Relaxed structures: Co3Ni2Si10

Films of Co3Ni2Si10 were cut with (001) or (100) faces. Each has the bulk's composition, and bare surfaces. Indices refer to the conventional cell of the ordered crystal (C2/m). On the cubic axes of the simpler crystal in which Co and Ni aren't told apart, (001) is of the type {311} and (100) is of the type {211}. The in-plane lattice was held at the bulk's, and all atoms relaxed.

The (001) surface of Co3Ni2Si10 (C2/m), 8.0 Å film, relaxed in r2SCAN (VASP):
15
Lattice="3.7653 0 0 -1.8827 6.2467 0 0 0 20.1997" pbc="T T F"
Si 0 6.161 6.549
Ni 0 3.879 6.92
Si 0 1.563 7.21
Si 1.883 3.35 8.105
Co 1.883 1.076 8.511
Si 0 5.086 8.886
Si 0 0.585 9.729
Co 1.883 4.538 10.1
Si 1.883 2.244 10.471
Si 0 3.99 11.314
Co 0 1.754 11.689
Si 1.883 5.726 12.095
Si 1.883 1.266 12.99
Ni 0 5.197 13.28
Si 0 2.915 13.651

The (001) surface of Co3Ni2Si10 (C2/m), 8.0 Å film, relaxed in PBEsol (VASP):
15
Lattice="3.7672 0 0 -1.8836 6.2497 0 0 0 20.1997" pbc="T T F"
Si 0 6.152 6.543
Ni 0 3.88 6.93
Si 0 1.561 7.212
Si 1.884 3.352 8.102
Co 1.884 1.076 8.51
Si 0 5.089 8.891
Si 0 0.583 9.727
Co 1.884 4.54 10.1
Si 1.884 2.248 10.473
Si 0 3.992 11.309
Co 0 1.755 11.69
Si 1.884 5.729 12.097
Si 1.884 1.27 12.988
Ni 0 5.201 13.27
Si 0 2.928 13.657

The (001) surface of Co3Ni2Si10 (C2/m), 8.0 Å film, relaxed in LDA (CP2K):
15
Lattice="3.7347 0 0 -1.8674 6.1982 0 0 0 20.1997" pbc="T T F"
Si 0 6.091 6.568
Ni 0 3.843 6.973
Si 0 1.54 7.222
Si 1.867 3.324 8.115
Co 1.867 1.064 8.521
Si 0 5.047 8.906
Si 0 0.58 9.731
Co 1.867 4.503 10.1
Si 1.867 2.228 10.468
Si 0 3.959 11.294
Co 0 1.743 11.679
Si 1.867 5.682 12.084
Si 1.867 1.267 12.978
Ni 0 5.163 13.227
Si 0 2.915 13.632

The (100) surface of Co3Ni2Si10 (C2/m), 10.9 Å film, relaxed in r2SCAN (VASP):
30
Lattice="9.2289 0 0 0 3.7653 0 0 0 22.8131" pbc="T T F"
Co 0.011 0 6.593
Si 2.28 0 6.594
Si 6.989 0 6.621
Si 3.762 1.883 7.525
Ni 6.084 1.883 7.567
Si 8.455 1.883 7.56
Si 0.795 0 8.677
Si 5.322 0 8.666
Co 3.054 0 8.751
Si 6.897 1.883 9.737
Si 2.349 1.883 9.82
Ni 9.219 1.883 9.777
Co 6.17 0 10.796
Si 3.856 0 10.891
Si 8.437 0 10.868
Si 0.788 1.883 11.945
Si 5.369 1.883 11.922
Co 3.054 1.883 12.017
Ni 0.006 0 13.036
Si 6.876 0 12.993
Si 2.328 0 13.076
Si 3.903 1.883 14.147
Co 6.171 1.883 14.062
Si 8.429 1.883 14.136
Ni 3.141 0 15.246
Si 0.77 0 15.253
Si 5.462 0 15.288
Si 2.236 1.883 16.192
Si 6.945 1.883 16.219
Co 9.214 1.883 16.22

The (100) surface of Co3Ni2Si10 (C2/m), 10.9 Å film, relaxed in PBEsol (VASP):
30
Lattice="9.2272 0 0 0 3.7672 0 0 0 22.8131" pbc="T T F"
Si 2.257 0 6.582
Si 6.97 0 6.618
Co 9.225 0 6.596
Si 3.75 1.884 7.519
Ni 6.068 1.884 7.56
Si 8.452 1.884 7.557
Si 0.786 0 8.678
Co 3.048 0 8.744
Si 5.315 0 8.67
Si 6.889 1.884 9.731
Si 2.344 1.884 9.817
Ni 9.21 1.884 9.778
Co 6.168 0 10.8
Si 3.851 0 10.889
Si 8.434 0 10.869
Si 0.789 1.884 11.944
Si 5.372 1.884 11.924
Co 3.055 1.884 12.013
Ni 0.013 0 13.035
Si 6.879 0 12.996
Si 2.334 0 13.083
Si 3.908 1.884 14.143
Co 6.175 1.884 14.069
Si 8.438 1.884 14.135
Si 0.771 0 15.256
Ni 3.155 0 15.254
Si 5.473 0 15.294
Si 2.253 1.884 16.195
Si 6.966 1.884 16.231
Co 9.226 1.884 16.217

The (100) surface of Co3Ni2Si10 (C2/m), 10.9 Å film, relaxed in LDA (CP2K):
30
Lattice="9.1558 0 0 0 3.7347 0 0 0 22.8131" pbc="T T F"
Si 2.235 0 6.613
Co 9.149 0 6.644
Si 6.908 0 6.658
Si 3.724 1.867 7.535
Ni 6.021 1.867 7.602
Si 8.385 1.867 7.59
Si 0.779 0 8.708
Si 5.275 0 8.697
Co 3.025 0 8.76
Si 6.838 1.867 9.747
Si 2.326 1.867 9.826
Ni 9.138 1.867 9.795
Co 6.122 0 10.808
Si 3.822 0 10.89
Si 8.369 0 10.874
Si 0.783 1.867 11.939
Si 5.33 1.867 11.923
Co 3.03 1.867 12.005
Ni 0.014 0 13.018
Si 6.825 0 12.987
Si 2.313 0 13.066
Si 3.877 1.867 14.116
Co 6.126 1.867 14.053
Si 8.372 1.867 14.105
Si 0.766 0 15.223
Ni 3.13 0 15.212
Si 5.428 0 15.278
Co 0.002 1.867 16.169
Si 2.243 1.867 16.156
Si 6.916 1.867 16.2
